Relaxed structures: RbPO2H2

The amount of Cs in RbPO2H2 was varied, by putting it in place of one Rb atom in cells of 48 and 24 atoms. In each cell the atoms and the lattice relaxed.

RbPO2H2 (Pnma), relaxed in HSE06:
{"group": "Pnma", "cell": {"a": 8.159, "b": 6.424, "c": 7.761}, "sites": [["H", "4c", 0.0194, 0.75, 0.427], ["H", "4c", 0.2499, 0.25, 0.5608], ["O", "8d", 0.1244, 0.0486, 0.781], ["P", "4c", 0.12, 0.25, 0.6827], ["Rb", "4c", 0.1304, 0.25, 0.1421]]}

Cs substituting for Rb in RbPO2H2 (Pnma), 12.5% Cs, relaxed in HSE06:
48
Lattice="-0.027 6.4495 -7.7685 -0.027 -6.4495 -7.7685 -8.247 6.4495 -0.029" pbc="T T T"
H -6.166 4.866 -15.046
P -5.101 4.795 -14.105
O -1.185 -0.363 -13.84
O -5.2 3.496 -13.361
Rb -3.107 1.612 -12.754
H -8.174 4.849 -12.28
H -6.279 1.612 -11.316
H -6.205 8.062 -11.177
H -0.153 1.612 -11.089
Rb -5.228 4.827 -10.541
P -7.335 1.612 -10.368
P -7.278 8.062 -10.245
O -3.132 0.319 -9.949
O -3.132 2.906 -9.949
O -3.147 6.768 -9.934
O -7.302 2.909 -9.606
O -7.251 6.765 -9.489
O -7.251 9.358 -9.489
P -3.157 1.612 -9.187
Rb -1.117 -1.609 -8.899
Rb -1.117 4.833 -8.899
H -4.285 1.612 -8.322
H -4.322 8.062 -8.321
H -2.091 1.612 -8.249
H -6.139 4.808 -7.278
H -3.945 -1.702 -7.195
H -3.945 4.926 -7.195
Cs -7.179 1.612 -6.672
Rb -7.192 8.062 -6.686
P -5.074 4.879 -6.336
O -1.158 -2.862 -6.072
O -1.047 -0.28 -6.084
O -1.047 3.505 -6.084
O -5.047 -0.372 -5.554
O -5.047 3.596 -5.554
O -5.173 6.178 -5.592
P -1.051 -1.569 -5.315
P -1.051 4.794 -5.315
Rb -3.039 1.612 -4.971
H -8.147 4.826 -4.511
H -2.09 -1.512 -4.347
H -2.09 4.737 -4.347
H -0.194 1.612 -3.426
Rb -5.201 4.847 -2.773
O -3.12 2.906 -2.166
O -7.275 6.766 -1.838
P -3.157 1.612 -1.403
H -2.102 1.612 -0.452

Cs substituting for Rb in RbPO2H2 (Pnma), 12.5% Cs, relaxed in PBEsol:
48
Lattice="-0.0269 6.3998 -7.6113 -0.0269 -6.3998 -7.6113 -8.0246 6.3998 -0.0291" pbc="T T T"
H -6.032 4.841 -14.808
P -4.966 4.764 -13.842
O -1.178 -0.34 -13.564
O -5.086 3.454 -13.093
Rb -3.033 1.6 -12.472
H -7.914 4.813 -11.995
H -6.066 1.6 -11.146
H -5.994 8 -11.032
H -0.196 1.6 -10.929
Rb -5.091 4.793 -10.34
P -7.132 1.6 -10.184
P -7.077 8 -10.085
O -3.04 0.296 -9.739
O -3.04 2.904 -9.739
O -3.05 6.695 -9.718
O -7.091 2.906 -9.416
O -7.05 6.695 -9.316
O -7.05 9.304 -9.316
P -3.07 1.6 -8.969
Rb -1.087 -1.596 -8.705
Rb -1.087 4.796 -8.705
H -4.22 1.6 -8.105
H -4.247 8 -8.097
H -1.994 1.6 -8.016
H -6.005 4.758 -7.197
H -3.783 -1.686 -7.081
H -3.783 4.886 -7.081
Cs -6.983 1.6 -6.552
Rb -6.997 8 -6.581
P -4.939 4.836 -6.231
O -1.151 -2.86 -5.952
O -1.023 -0.259 -5.963
O -1.023 3.459 -5.963
O -5.059 6.146 -5.482
O -4.912 -0.347 -5.437
O -4.912 3.547 -5.437
P -1.034 -1.559 -5.186
P -1.034 4.759 -5.186
Rb -2.949 1.6 -4.841
H -7.887 4.787 -4.384
H -2.084 -1.505 -4.205
H -2.084 4.705 -4.205
H -0.24 1.6 -3.392
Rb -5.064 4.807 -2.729
O -3.023 2.904 -2.107
O -7.064 6.694 -1.804
P -3.062 1.6 -1.338
H -1.995 1.6 -0.375

Cs substituting for Rb in RbPO2H2 (Pnma), 25% Cs, relaxed in HSE06:
24
Lattice="0 6.4735 0 0.0768 0 7.8701 8.3132 0 0.083" pbc="T T T"
H 2.244 4.855 0.615
H 4.439 4.855 0.731
Cs 1.119 1.618 1.12
P 3.299 4.855 1.575
O 7.179 3.563 1.759
O 7.179 6.148 1.759
O 3.249 3.563 2.337
O 3.249 6.147 2.337
P 7.249 4.855 2.52
Rb 5.275 1.618 2.934
H 0.113 4.855 3.234
H 6.236 4.855 3.517
H 2.084 1.618 4.355
H 8.198 1.618 4.518
Rb 3.132 4.855 5.131
P 1.019 1.618 5.294
O 5.231 0.323 5.747
O 5.231 2.914 5.747
O 1.048 0.321 6.051
O 1.048 2.916 6.051
P 5.212 1.618 6.508
Rb 7.266 4.855 6.78
H 4.091 1.618 7.381
H 6.288 1.618 7.435

Cs substituting for Rb in RbPO2H2 (Pnma), 25% Cs, relaxed in PBEsol:
24
Lattice="0 6.4155 0 0.0656 0 7.6788 8.1106 0 0.0712" pbc="T T T"
H 2.146 4.812 0.535
H 4.373 4.812 0.668
Cs 1.09 1.604 1.087
P 3.211 4.812 1.509
O 6.983 3.51 1.697
O 6.983 6.114 1.697
O 3.155 3.51 2.28
O 3.155 6.113 2.28
P 7.041 4.812 2.468
Rb 5.146 1.604 2.87
H 0.112 4.812 3.22
H 5.997 4.812 3.458
H 2.077 1.604 4.186
H 7.958 1.604 4.345
Rb 3.053 4.812 5.002
P 0.999 1.604 5.137
O 5.117 0.299 5.604
O 5.117 2.909 5.604
O 1.031 0.297 5.902
O 1.031 2.911 5.902
P 5.099 1.604 6.374
Rb 7.089 4.812 6.611
H 3.962 1.604 7.256
H 6.191 1.604 7.309

Cs substituting for Rb in RbPO2H2 (Pnma), 25% Cs, relaxed in r2SCAN:
24
Lattice="0 6.4892 0 0.0481 0 7.6399 8.0555 0 0.0528" pbc="T T T"
H 2.086 4.867 0.51
H 4.286 4.867 0.553
Cs 1.066 1.622 1.058
P 3.175 4.867 1.437
O 6.929 3.575 1.732
O 6.929 6.159 1.732
O 3.148 3.575 2.206
O 3.148 6.159 2.206
P 6.996 4.867 2.5
Rb 5.097 1.622 2.866
H 0.115 4.867 3.253
H 5.976 4.867 3.493
H 2.087 1.622 4.153
H 7.94 1.622 4.194
P 0.982 1.622 5.048
Rb 3.015 4.867 4.953
O 5.041 0.326 5.623
O 5.041 2.919 5.623
O 0.981 0.323 5.809
O 0.981 2.921 5.809
P 5.055 1.622 6.389
Rb 7.021 4.867 6.584
H 3.974 1.622 7.314
H 6.172 1.622 7.269
